Relaxed structures: FeBO3

One point defect at a time was put into FeBO3: B vacancy; H interstitial. The perfect cell has 40 atoms. Its lattice was held, and the atoms relaxed.

FeBO3 (R-3c), spin-polarized, relaxed in PBE (VASP):
{"group": "R-3c", "cell": {"a": 4.66, "c": 14.622}, "sites": [["B", "6a", 0, 0, 0.25], ["Fe", "6b", 0, 0, 0], ["O", "18e", 0, 0.2977, 0.25]]}

A neutral B vacancy in FeBO3 (R-3c), 40-atom cell, spin-polarized, relaxed in PBE (VASP):
{"group": "R3", "cell": {"a": 9.321, "c": 14.622}, "sites": [["B", "3a", 0, 0, 0.2377], ["B", "9b", 0.0005, 0.5048, 0.2502], ["B", "9b", 0.1613, 0.8267, 0.0829], ["Fe", "3a", 0, 0, 0.5014], ["Fe", "3a", 0, 0, 0.9935], ["Fe", "9b", 0.1563, 0.3361, 0.8298], ["Fe", "9b", 0.1652, 0.3504, 0.3433], ["O", "9b", 0.0016, 0.355, 0.2504], ["O", "9b", 0.0123, 0.6778, 0.0841], ["O", "9b", 0.0135, 0.1836, 0.7586], ["O", "9b", 0.0149, 0.8326, 0.5864], ["O", "9b", 0.0254, 0.1844, 0.0828], ["O", "9b", 0.1564, 0.1407, 0.2396], ["O", "9b", 0.1639, 0.6819, 0.5823], ["O", "9b", 0.1731, 0.4833, 0.0822]]}

A neutral H interstitial in FeBO3 (R-3c), 40-atom cell, spin-polarized, relaxed in PBE (VASP):
41
Lattice="-4.6604 2.6907 -4.874 4.6604 2.6907 -4.874 0 -5.3813 -4.874" pbc="T T T"
O 0.674 -1.237 -11.013
B -0.075 -0.109 -10.991
O -1.435 -0.041 -10.972
O 0.587 1.164 -10.819
H 0.052 1.457 -9.979
O -0.65 1.558 -8.646
O -3.045 -2.494 -8.488
O 1.625 -2.52 -8.539
B -2.336 -1.306 -8.524
O -0.95 -1.304 -8.546
B 2.321 -1.323 -8.533
O 3.711 -1.313 -8.517
O -3.029 -0.1 -8.522
O 1.636 -0.116 -8.541
O 1.399 2.749 -8.522
B 0.016 2.781 -8.5
O -0.696 3.956 -8.497
Fe -2.32 -4.015 -7.314
Fe 0.001 0.01 -7.316
O 0.671 -3.884 -6.099
O -1.407 -2.678 -6.098
B -0.022 -2.687 -6.11
O 0.667 -1.483 -6.108
O -1.659 0.136 -6.105
O 3.012 0.157 -6.099
O -3.739 1.333 -6.086
B -2.352 1.34 -6.099
O 0.93 1.349 -6.105
B 2.32 1.358 -6.095
O -1.654 2.535 -6.112
O 3.013 2.56 -6.091
Fe -0.011 -5.353 -4.874
Fe 2.244 -1.319 -4.899
Fe -0.015 2.69 -4.878
Fe -2.23 -1.324 -4.829
O -0.679 -1.148 -3.65
O 1.387 0.037 -3.656
B 0.009 0.058 -3.65
O -0.697 1.241 -3.658
Fe -0.034 -2.613 -2.5
Fe 2.297 1.351 -2.447
